Tetragonal FeCo2Rh from first principles

This crystal was modelled from FeIr2Rh (I-4m2) by replacing Ir by Co, then relaxing it anew from a structure of space group I4/mmm.

Structure relaxed by PBEsol in our DFT code. Also run on that structure: v2-sregTM (VASP). Relaxed separately: the hybrid HSE06 (our DFT code) and the machine-learned potential PET-OMat-S.

Computing times, on virtual CPUs of a shared AMD EPYC server
Method | k-points | One run
PBEsol (our DFT code) | 13×13×13 | 47 s on 1 CPU
v2-sregTM (VASP) | 13×13×13 | not given
r2SCAN (Quantum ESPRESSO) | 13×13×13 | not given
HSE06 (our DFT code) | 12×12×12 | 44 s on 16 CPUs
RPA@PBEsol (VASP) | n/a | not given
PET-OMat-S | n/a | under 1 s on 1 CPU
PBEsol+DMFT (w2dynamics) | 10×10×10 | not given
One run is the wall time to compute the 4-atom cell from scratch, at fixed geometry with those k-points, plus any analysis of its bands, orbitals and charges, which differs between methods. The RPA's time for a cell covers about twenty starts of its program, on the primitive cell and several k-meshes, which count as one run. DMFT's k-points and times are for primitive cells, which can have fewer atoms, and one run covers its bands and all the iterations of its loop.

The Fermi velocity is from interpolated bands, which at times puts it 10 to 20% too low. HSE06 tends to make a metal's bands too wide and its moments too large, so a GGA is often nearer to measurement. v2-sregTM is a simplified and regularised form of Tao and Mo's meta-GGA. The density of states is a broadened average over interpolated bands, and can be 20% or more from the value at the Fermi level itself. Bulk FeCo2Rh (I4/mmm) was computed with parallel spins. At its relaxed geometry under PBEsol, one antiparallel start ends about 20 meV per magnetic atom higher, and no other order was tried. A review of the runs doubts the formation energy, spin moment per atom and density of states from HSE06 (our DFT code), as the run may have ended in a false, metastable or unconverged electronic or spin state.

The crystal is tetragonal (I4/mmm). Its primitive cell in extended XYZ format, in Å:
4
Lattice="-1.784 1.784 3.6138 1.784 -1.784 3.6138 1.784 1.784 -3.6138" pbc="T T T"
Fe 0 0 0
Rh 0 0 3.614
Co 0 1.784 1.807
Co 1.784 0 1.807

Property | Method and value
Formation energy (eV/atom) | PBEsol gives 0.061, PET-OMat-S gives 0.037
Spin moment per atom (μB) | PBEsol gives 1.51, HSE06 gives 2.08, v2-sregTM gives 1.73
Volume per atom (Å³) | PBEsol gives 11.50, PET-OMat-S gives 12.06
Bulk modulus (GPa) | PET-OMat-S gives 118
Density of states at E_F (states/eV per atom) | PBEsol gives 1.53, HSE06 gives 0.50, v2-sregTM gives 0.91
Highest phonon at Γ (cm⁻¹) | PBEsol gives 266, PET-OMat-S gives 243
Mean Fermi velocity (10⁵ m/s) | PBEsol gives 2.4, v2-sregTM gives 3.4

It has no band gap in PBEsol, and the states at the Fermi level are mainly Co d and Rh d. It has none in HSE06 either. Dynamical mean-field theory (PBEsol+DMFT in w2dynamics; U = 7.3 eV and J = 0.88 eV on Co d; U = 6.6 eV and J = 0.82 eV on Fe d; U = 4.5 eV and J = 0.67 eV on Rh d) describes the paramagnet at 600 K. Such results depend on U and J. The paramagnet is a bad metal, in which d electrons of Fe scatter too strongly to form quasiparticles, so it has no mass enhancement. It has unscreened d moments of up to 2.0 μB.

At 0 K, PBEsol finds no imaginary vibration at the zone centre. In PBEsol another structure, of space group I-4m2, lies 3 meV/atom lower. The RPA's numerical error is about 5 meV per atom in a crystal with a clear gap and 15 in one without (40 in a magnetic metal), or at times three times that, so it doesn't resolve smaller differences. Its formation energies count from magnetic elements whose own energies can be 0.1 to 0.2 eV per atom off. In RPA@PBEsol (VASP), at the PBEsol geometry and so with some strain energy, this crystal's formation energy from the elements is 0.025 eV/atom, and another structure, of space group Pmm2, lies 5 meV/atom lower.